Relaxed structures: Sn3SiS8

One point defect at a time was put into a sheet of Sn3SiS8: S vacancy (site 2 of 3); S vacancy (site 3 of 3); Si-on-Sn antisite (site 1 of 2). The perfect cell has 24 atoms. Its lattice was held, and the atoms relaxed.

A sheet of Sn3SiS8, relaxed in PBEsol (VASP):
24
Lattice="7.1141 6.1498 0 -7.1141 6.1498 0 0 0 15.9958" pbc="T T F"
S 0 0.996 6.507
S 0 7.146 6.507
S -1.936 4.019 6.585
S 1.936 4.019 6.585
S -3.557 7.366 6.583
S 3.557 7.366 6.583
S -1.936 10.169 6.585
S 1.936 10.169 6.585
Si -3.557 3.075 7.998
Sn 0 3.075 7.998
Si 3.557 3.075 7.998
Sn -5.298 6.15 7.998
Sn -1.816 6.15 7.998
Sn 1.816 6.15 7.998
Sn 5.298 6.15 7.998
Sn 0 9.225 7.998
S -1.936 2.131 9.411
S 1.936 2.131 9.411
S -3.557 4.933 9.413
S 3.557 4.933 9.413
S -1.936 8.28 9.411
S 1.936 8.28 9.411
S 0 5.154 9.488
S 0 11.304 9.488

A neutral S vacancy (site 2 of 3) in a sheet of Sn3SiS8, 24-atom cell, relaxed in PBEsol (VASP):
23
Lattice="7.1141 6.1498 0 -7.1141 6.1498 0 0 0 15.9958" pbc="T T F"
S 1.788 4.09 6.424
S 0.038 7.124 6.427
S 0.038 0.941 6.489
S -2.018 3.909 6.478
S 3.587 7.349 6.603
S -3.511 7.387 6.609
S -1.982 10.145 6.625
S 1.76 10.042 6.833
Si 3.343 3.268 7.715
Sn -1.736 6.005 7.714
Sn -0.004 3.039 7.936
Sn 5.333 6.117 8.017
Sn 1.797 6.247 7.985
Sn -5.304 6.114 8.055
Si 3.545 9.196 8.051
Sn -0.107 9.117 8.51
S 2.063 2.215 9.302
S 3.529 4.878 9.343
S -1.86 2.171 9.387
S -3.437 5.021 9.374
S -0.031 5.209 9.411
S 2.203 8.185 9.583
S 0.014 11.55 9.66

A neutral S vacancy (site 3 of 3) in a sheet of Sn3SiS8, 24-atom cell, relaxed in PBEsol (VASP):
23
Lattice="7.1141 6.1498 0 -7.1141 6.1498 0 0 0 15.9958" pbc="T T F"
S -2.056 3.993 6.511
S 2.056 3.993 6.511
S 0 7.008 6.495
S -3.654 7.409 6.487
S 3.654 7.409 6.487
S -1.891 10.193 6.638
S 1.891 10.193 6.638
S 0 1.205 6.72
Sn -1.985 6.132 7.735
Sn 1.985 6.132 7.735
Si -3.561 9.216 7.974
Sn 0 9.205 8.027
Si 3.561 9.216 7.974
Sn -5.347 6.188 8.086
Sn 5.347 6.188 8.086
Sn 0 3.319 8.324
S -1.902 8.147 9.335
S 1.902 8.147 9.335
S -3.489 4.919 9.397
S 3.489 4.919 9.397
S -2.106 2.091 9.485
S 2.106 2.091 9.485
S 0 11.278 9.589

A neutral Si-on-Sn antisite (site 1 of 2) in a sheet of Sn3SiS8, 24-atom cell, relaxed in PBEsol (VASP):
24
Lattice="7.1141 6.1498 0 -7.1141 6.1498 0 0 0 15.9958" pbc="T T F"
S 0 7.168 6.51
S 0.166 0.891 6.599
S -1.921 4.009 6.601
S 1.927 3.993 6.609
S 3.561 7.393 6.585
S -1.963 10.148 6.585
S 1.929 10.37 6.642
S -3.7 7.243 6.657
Sn 0.013 3.025 8.02
Si -3.581 3.132 7.991
Si -5.287 6.15 7.998
Sn -1.829 6.15 7.998
Sn 1.82 6.15 7.998
Sn 5.321 6.15 7.998
Si -3.581 9.168 8.005
Sn 0.013 9.275 7.976
S -3.7 5.056 9.339
S 1.929 1.929 9.353
S -1.963 2.151 9.411
S 3.561 4.907 9.411
S -1.921 8.29 9.395
S 1.927 8.306 9.387
S 0.166 11.409 9.397
S 0 5.132 9.486
